Relaxed structures: Cd3Al5

In Cd3Al5, every Cd atom was replaced by Li, Mg, Zn or In. Each began in the structure of Cd3Al5, and the atoms and the lattice relaxed within its symmetry.

Cd3Al5 (P2/m), unstable to distortion according to a learned potential, relaxed in PBEsol (VASP):
{"group": "P2/m", "cell": {"a": 4.933, "b": 2.988, "c": 10.104, "beta": 92.32}, "sites": [["Al", "1a", 0, 0, 0], ["Al", "1c", 0, 0, 0.5], ["Al", "1e", 0.5, 0.5, 0], ["Al", "2m", 0.3163, 0, 0.7621], ["Cd", "1h", 0.5, 0.5, 0.5], ["Cd", "2n", 0.1798, 0.5, 0.2456]]}

Li3Al5 (P2/m), relaxed in r2SCAN (VASP):
{"group": "P2/m", "cell": {"a": 4.987, "b": 2.793, "c": 9.192, "beta": 91.04}, "sites": [["Al", "1a", 0, 0, 0], ["Al", "1c", 0, 0, 0.5], ["Al", "1e", 0.5, 0.5, 0], ["Al", "2m", 0.3177, 0, 0.7513], ["Li", "1h", 0.5, 0.5, 0.5], ["Li", "2n", 0.1819, 0.5, 0.2521]]}

Li3Al5 (P2/m), relaxed in PBEsol (VASP):
{"group": "P2/m", "cell": {"a": 4.979, "b": 2.805, "c": 9.211, "beta": 90.85}, "sites": [["Al", "1a", 0, 0, 0], ["Al", "1c", 0, 0, 0.5], ["Al", "1e", 0.5, 0.5, 0], ["Al", "2m", 0.3189, 0, 0.7501], ["Li", "1h", 0.5, 0.5, 0.5], ["Li", "2n", 0.182, 0.5, 0.2514]]}

Mg3Al5 (P2/m), relaxed in PBEsol (VASP):
{"group": "P2/m", "cell": {"a": 5.136, "b": 2.947, "c": 9.642, "beta": 90.27}, "sites": [["Al", "1a", 0, 0, 0], ["Al", "1c", 0, 0, 0.5], ["Al", "1e", 0.5, 0.5, 0], ["Al", "2m", 0.3251, 0, 0.2414], ["Mg", "1h", 0.5, 0.5, 0.5], ["Mg", "2n", 0.1679, 0.5, 0.7527]]}

Zn3Al5 (P2/m), relaxed in PBEsol (VASP):
{"group": "P2/m", "cell": {"a": 4.866, "b": 2.821, "c": 9.089, "beta": 90.55}, "sites": [["Al", "1a", 0, 0, 0], ["Al", "1c", 0, 0, 0.5], ["Al", "1e", 0.5, 0.5, 0], ["Al", "2m", 0.3403, 0, 0.2527], ["Zn", "1h", 0.5, 0.5, 0.5], ["Zn", "2n", 0.1611, 0.5, 0.7507]]}

In3Al5 (P2/m), unstable to distortion according to a learned potential, relaxed in PBEsol (VASP) (doubtful: the cells may differ in a second way, such as a distortion that only some of them made, so their differences needn't come from the stated change):
{"group": "P2/m", "cell": {"a": 5.218, "b": 3.056, "c": 10.289, "beta": 103.44}, "sites": [["Al", "1a", 0, 0, 0], ["Al", "1c", 0, 0, 0.5], ["Al", "1e", 0.5, 0.5, 0], ["Al", "2m", 0.446, 0, 0.2251], ["In", "1h", 0.5, 0.5, 0.5], ["In", "2n", 0.045, 0.5, 0.754]]}

Zn3Al5 (P2/m), held on the lattice of Cd3Al5, relaxed in r2SCAN (VASP):
{"group": "P2/m", "cell": {"a": 4.93, "b": 2.978, "c": 10.22, "beta": 92.26}, "sites": [["Al", "1a", 0, 0, 0], ["Al", "1c", 0, 0, 0.5], ["Al", "1e", 0.5, 0.5, 0], ["Al", "2m", 0.3136, 0, 0.7521], ["Zn", "1h", 0.5, 0.5, 0.5], ["Zn", "2n", 0.1854, 0.5, 0.25]]}

Zn3Al5 (P2/m), held on the lattice of Cd3Al5, relaxed in PBEsol (VASP):
{"group": "P2/m", "cell": {"a": 4.934, "b": 2.987, "c": 10.106, "beta": 92.27}, "sites": [["Al", "1a", 0, 0, 0], ["Al", "1c", 0, 0, 0.5], ["Al", "1e", 0.5, 0.5, 0], ["Al", "2m", 0.3227, 0, 0.7486], ["Zn", "1h", 0.5, 0.5, 0.5], ["Zn", "2n", 0.178, 0.5, 0.2532]]}
